Relaxed structures: Y2Sc5GaN8

Biaxial strain was applied to Y2Sc5GaN8 in the (001) plane. Positive strain is tensile. The atoms and the rest of the lattice relaxed, so that the only stress is the imposed one.

Y2Sc5GaN8 (P4/mmm), -2% biaxial strain in the (001) plane, relaxed in PBEsol:
{"group": "P4/mmm", "cell": {"a": 4.496, "c": 9.108}, "sites": [["Ga", "1c", 0.5, 0.5, 0], ["N", "2e", 0, 0.5, 0.5], ["N", "2f", 0, 0.5, 0], ["N", "2g", 0, 0, 0.2566], ["N", "2h", 0.5, 0.5, 0.2383], ["Sc", "1b", 0, 0, 0.5], ["Sc", "4i", 0, 0.5, 0.2471], ["Y", "1a", 0, 0, 0], ["Y", "1d", 0.5, 0.5, 0.5]]}

Y2Sc5GaN8 (P4/mmm), -1% biaxial strain in the (001) plane, relaxed in PBEsol:
{"group": "P4/mmm", "cell": {"a": 4.542, "c": 9.051}, "sites": [["Ga", "1c", 0.5, 0.5, 0], ["N", "2e", 0, 0.5, 0.5], ["N", "2f", 0, 0.5, 0], ["N", "2g", 0, 0, 0.2568], ["N", "2h", 0.5, 0.5, 0.2375], ["Sc", "1b", 0, 0, 0.5], ["Sc", "4i", 0, 0.5, 0.2469], ["Y", "1a", 0, 0, 0], ["Y", "1d", 0.5, 0.5, 0.5]]}

Y2Sc5GaN8 (P4/mmm), +1% biaxial strain in the (001) plane, relaxed in PBEsol:
{"group": "P4/mmm", "cell": {"a": 4.634, "c": 8.944}, "sites": [["Ga", "1c", 0.5, 0.5, 0], ["N", "2e", 0, 0.5, 0.5], ["N", "2f", 0, 0.5, 0], ["N", "2g", 0, 0, 0.2571], ["N", "2h", 0.5, 0.5, 0.236], ["Sc", "1b", 0, 0, 0.5], ["Sc", "4i", 0, 0.5, 0.2465], ["Y", "1a", 0, 0, 0], ["Y", "1d", 0.5, 0.5, 0.5]]}

Y2Sc5GaN8 (P4/mmm), +2% biaxial strain in the (001) plane, relaxed in PBEsol:
{"group": "P4/mmm", "cell": {"a": 4.68, "c": 8.895}, "sites": [["Ga", "1c", 0.5, 0.5, 0], ["N", "2e", 0, 0.5, 0.5], ["N", "2f", 0, 0.5, 0], ["N", "2g", 0, 0, 0.2572], ["N", "2h", 0.5, 0.5, 0.2352], ["Sc", "1b", 0, 0, 0.5], ["Sc", "4i", 0, 0.5, 0.2463], ["Y", "1a", 0, 0, 0], ["Y", "1d", 0.5, 0.5, 0.5]]}

Y2Sc5GaN8 (P4/mmm), +2% biaxial strain in the (001) plane, relaxed in r2SCAN:
{"group": "P4/mmm", "cell": {"a": 4.713, "c": 8.938}, "sites": [["Ga", "1c", 0.5, 0.5, 0], ["N", "2e", 0, 0.5, 0.5], ["N", "2f", 0, 0.5, 0], ["N", "2g", 0, 0, 0.2573], ["N", "2h", 0.5, 0.5, 0.2336], ["Sc", "1b", 0, 0, 0.5], ["Sc", "4i", 0, 0.5, 0.2456], ["Y", "1a", 0, 0, 0], ["Y", "1d", 0.5, 0.5, 0.5]]}

Y2Sc5GaN8 (P4/mmm), +2% biaxial strain in the (001) plane, other dimensions held, relaxed in PBEsol:
{"group": "P4/mmm", "cell": {"a": 4.68, "c": 8.996}, "sites": [["Ga", "1c", 0.5, 0.5, 0], ["N", "2e", 0, 0.5, 0.5], ["N", "2f", 0, 0.5, 0], ["N", "2g", 0, 0, 0.257], ["N", "2h", 0.5, 0.5, 0.2358], ["Sc", "1b", 0, 0, 0.5], ["Sc", "4i", 0, 0.5, 0.2462], ["Y", "1a", 0, 0, 0], ["Y", "1d", 0.5, 0.5, 0.5]]}
